Relaxed structures: BaZnO2

Films of BaZnO2 were cut with (010), (100) or (110) faces. Each has the bulk's composition, and bare surfaces. Indices refer to the conventional cell of the ordered crystal (Pna21). The in-plane lattice was held at the bulk's, and all atoms relaxed.

BaZnO2 (Pna21), relaxed in r2SCAN:
{"group": "Pna2_1", "cell": {"a": 6.34, "b": 7.341, "c": 5.862}, "sites": [["Ba", "4a", 0.1421, 0.1113, 0.0015], ["O", "4a", 0.0028, 0.4166, 0.8261], ["O", "4a", 0.1166, 0.1587, 0.446], ["Zn", "4a", 0.0762, 0.633, 0.0071]]}

BaZnO2 (Pna21), relaxed in PBEsol:
{"group": "Pna2_1", "cell": {"a": 6.307, "b": 7.312, "c": 5.811}, "sites": [["Ba", "4a", 0.1415, 0.1105, 0.0009], ["O", "4a", 0.0031, 0.4131, 0.8295], ["O", "4a", 0.116, 0.1577, 0.4434], ["Zn", "4a", 0.076, 0.6329, 0.0069]]}

BaZnO2 (Pna21), relaxed in r2SCAN+D3(BJ):
{"group": "Pna2_1", "cell": {"a": 6.309, "b": 7.311, "c": 5.843}, "sites": [["Ba", "4a", 0.1437, 0.1117, 0.0021], ["O", "4a", 0.0054, 0.4173, 0.8247], ["O", "4a", 0.1147, 0.1577, 0.4467], ["Zn", "4a", 0.0776, 0.6335, 0.0072]]}

The (010) surface of BaZnO2 (Pna21), 11.0 Å film, relaxed in r2SCAN:
24
Lattice="5.8574 0 0 0 6.3373 0 0 0 22.6129" pbc="T T F"
Ba 2.829 0.457 6.509
O 0.327 0.525 6.876
O 3.778 2.736 6.923
Zn 5.558 2.249 7.275
Zn 2.814 3.476 8.423
O 0.857 3.164 8.483
O 3.092 5.493 8.675
Ba 0.002 5.441 8.901
O 3.404 2.434 10.031
Zn 3.053 0.535 10.106
Ba 0.077 2.137 10.815
O 1.492 0.042 11.168
O 4.42 6.295 11.445
Ba 3.006 4.2 11.797
Zn 0.124 5.802 12.507
O 0.476 3.903 12.582
Ba 2.931 0.896 13.712
O 0.163 0.845 13.938
O 3.785 3.174 14.129
Zn 5.743 2.862 14.19
Zn 2.63 4.088 15.338
O 0.849 3.601 15.69
O 3.255 5.812 15.737
Ba 5.758 5.88 16.104

The (010) surface of BaZnO2 (Pna21), 11.0 Å film, relaxed in PBEsol:
24
Lattice="5.8114 0 0 0 6.3077 0 0 0 22.6129" pbc="T T F"
Ba 2.812 0.449 6.533
O 0.356 0.523 6.913
O 3.735 2.704 6.941
Zn 5.511 2.231 7.318
Zn 2.79 3.461 8.44
O 0.835 3.163 8.532
O 3.093 5.473 8.672
Ba 0.004 5.427 8.924
O 3.39 2.428 10.047
Zn 3.026 0.538 10.103
Ba 0.066 2.122 10.83
O 1.45 0.023 11.126
O 4.356 6.285 11.487
Ba 2.971 4.186 11.783
Zn 0.12 5.77 12.51
O 0.484 3.879 12.566
Ba 2.91 0.881 13.689
O 0.188 0.835 13.941
O 3.741 3.145 14.081
Zn 5.695 2.847 14.173
Zn 2.605 4.077 15.295
O 0.829 3.604 15.672
O 3.262 5.785 15.7
Ba 5.717 5.859 16.08

The (100) surface of BaZnO2 (Pna21), 12.6 Å film, relaxed in r2SCAN:
32
Lattice="7.3482 0 0 0 5.8574 0 0 0 24.2505" pbc="T T F"
Ba 1.434 3.045 6.053
O 1.557 0.709 6.605
O 6.751 3.269 7.493
O 3.302 3.906 7.549
Zn 4.919 2.878 7.695
Zn 2.912 0.003 7.785
Ba 6.876 0.093 8.016
O 4.453 1.096 8.212
O 2.051 0.045 9.733
Ba 2.124 2.796 9.677
O 6.686 1.032 10.392
Zn 6.106 2.793 10.605
Ba 4.374 5.832 10.812
O 4.332 3.166 11.1
O 0.214 3.87 11.072
Zn 0.695 5.752 11.174
Zn 4.369 2.823 13.077
O 0.658 0.237 13.151
O 3.888 0.941 13.178
Ba 0.7 2.903 13.438
Zn 2.432 5.722 13.646
O 3.012 3.961 13.859
O 5.725 2.973 14.518
Ba 5.798 5.725 14.574
O 0.779 4.024 16.038
Ba 3.201 3.022 16.234
Zn 6.586 2.931 16.466
Zn 1.245 5.807 16.556
O 6.976 0.977 16.701
O 3.077 0.34 16.757
O 5.231 3.637 17.645
Ba 5.108 0.116 18.197

The (100) surface of BaZnO2 (Pna21), 12.6 Å film, relaxed in PBEsol:
32
Lattice="7.3106 0 0 0 5.8114 0 0 0 24.2505" pbc="T T F"
Ba 1.411 3.036 6.085
O 1.536 0.725 6.627
O 6.72 3.266 7.509
O 3.265 3.866 7.564
Zn 4.896 2.862 7.717
Zn 2.893 0.011 7.789
Ba 6.847 0.101 8.036
O 4.444 1.075 8.23
O 2.036 0.074 9.74
Ba 2.132 2.765 9.684
O 6.624 0.991 10.393
Zn 6.085 2.765 10.621
Ba 4.34 5.781 10.802
O 4.307 3.146 11.096
O 0.258 3.802 11.088
Zn 0.689 5.698 11.181
Zn 4.345 2.793 13.07
O 0.652 0.241 13.154
O 3.914 0.897 13.162
Ba 0.685 2.875 13.449
Zn 2.43 5.671 13.63
O 2.968 3.896 13.858
O 5.691 2.98 14.511
Ba 5.787 5.671 14.567
O 0.789 3.981 16.02
Ba 3.192 3.007 16.215
Zn 6.548 2.917 16.461
Zn 1.241 5.768 16.533
O 3.065 0.36 16.742
O 6.92 0.961 16.687
O 5.192 3.631 17.624
Ba 5.067 0.131 18.165

The (110) surface of BaZnO2 (Pna21), 9.6 Å film, relaxed in r2SCAN:
32
Lattice="5.8574 0 0 0 9.7035 0 0 0 22.2541" pbc="T T F"
Ba 5.348 4.497 6.503
O 5.763 6.747 6.953
O 0.812 2.504 7.485
Zn 2.628 2.223 7.83
Ba 5.776 9.398 7.783
O 3.335 0.545 8.345
O 3.891 3.556 8.405
Zn 0.132 6.579 8.835
Zn 5.765 3.068 9.23
O 1.472 7.833 9.522
O 4.582 7.719 9.647
Zn 3.048 8.882 9.696
O 0.375 4.9 9.763
Ba 3.034 5.708 9.887
O 0.057 1.667 10.557
Ba 3.051 2.126 10.842
Ba 0.123 8.993 11.412
O 2.986 9.452 11.697
Ba 0.105 5.411 12.367
O 3.303 6.219 12.491
Zn 0.119 2.237 12.558
O 1.654 3.4 12.607
O 4.401 3.286 12.732
Zn 2.836 8.051 13.024
Zn 3.061 4.54 13.419
O 0.962 7.563 13.849
O 0.406 0.871 13.909
Zn 5.556 8.896 14.424
Ba 2.847 1.721 14.471
O 3.741 8.615 14.769
O 2.834 4.372 15.301
Ba 2.419 6.622 15.751

The (110) surface of BaZnO2 (Pna21), 9.6 Å film, relaxed in PBEsol:
32
Lattice="5.8114 0 0 0 9.6557 0 0 0 22.2541" pbc="T T F"
Ba 5.267 4.431 6.534
O 5.687 6.674 6.959
O 0.795 2.503 7.507
Ba 5.717 9.291 7.764
Zn 2.601 2.215 7.87
O 3.361 0.548 8.319
O 3.854 3.563 8.456
Zn 0.134 6.512 8.832
Zn 5.724 3.05 9.259
O 1.456 7.815 9.476
O 4.559 7.695 9.631
Zn 3.029 8.863 9.674
O 0.391 4.879 9.814
Ba 3.012 5.71 9.882
O 0.051 1.656 10.59
Ba 3.046 2.123 10.872
Ba 0.14 8.941 11.382
O 2.957 9.408 11.664
Ba 0.106 5.354 12.372
O 3.296 6.185 12.44
Zn 0.123 2.202 12.58
O 1.654 3.369 12.623
O 4.362 3.25 12.778
Zn 2.818 8.014 12.996
Zn 3.04 4.552 13.422
O 0.948 7.502 13.798
O 0.455 0.86 13.935
Zn 5.506 8.849 14.384
Ba 2.811 1.773 14.49
O 3.701 8.561 14.747
O 2.782 4.39 15.295
Ba 2.361 6.633 15.72

The (110) surface of BaZnO2 (Pna21), 9.6 Å film, relaxed in r2SCAN+D3(BJ):
32
Lattice="5.8385 0 0 0 9.6622 0 0 0 22.2541" pbc="T T F"
Ba 5.331 4.491 6.498
O 5.754 6.734 6.964
O 0.804 2.492 7.471
Zn 2.616 2.211 7.821
Ba 5.767 9.373 7.81
O 3.309 0.536 8.359
O 3.878 3.541 8.392
Zn 0.134 6.55 8.844
Zn 5.744 3.051 9.219
O 1.47 7.786 9.559
O 4.566 7.677 9.667
Zn 3.038 8.841 9.722
O 0.377 4.869 9.76
Ba 3.027 5.669 9.899
O 0.062 1.646 10.537
Ba 3.033 2.122 10.823
Ba 0.113 8.949 11.431
O 2.981 9.426 11.717
Ba 0.108 5.403 12.355
Zn 0.119 2.231 12.532
O 3.296 6.202 12.494
O 1.647 3.395 12.587
O 4.389 3.286 12.696
Zn 2.824 8.021 13.035
Zn 3.053 4.522 13.41
O 0.39 0.873 13.895
O 0.959 7.531 13.862
Ba 2.847 1.699 14.444
Zn 5.536 8.861 14.433
O 3.724 8.58 14.784
O 2.835 4.337 15.29
Ba 2.412 6.581 15.756
